Relaxed structures: Na6Cl5I

In Na6Cl5I, every Na atom was replaced by Li, Cu or Ag. Each began in the structure of Na6Cl5I, and the atoms and the lattice relaxed within its symmetry.

Ag6Cl5I (Cmmm), held on the lattice of Na6Cl5I, relaxed in PBEsol (VASP):
{"group": "Cmmm", "cell": {"a": 5.803, "b": 17.198, "c": 5.797}, "sites": [["Ag", "2a", 0, 0, 0], ["Ag", "2c", 0, 0.5, 0.5], ["Ag", "4i", 0, 0.3323, 0], ["Ag", "4j", 0, 0.1749, 0.5], ["Cl", "2b", 0, 0.5, 0], ["Cl", "4i", 0, 0.1723, 0], ["Cl", "4j", 0, 0.3304, 0.5], ["I", "2d", 0, 0, 0.5]]}
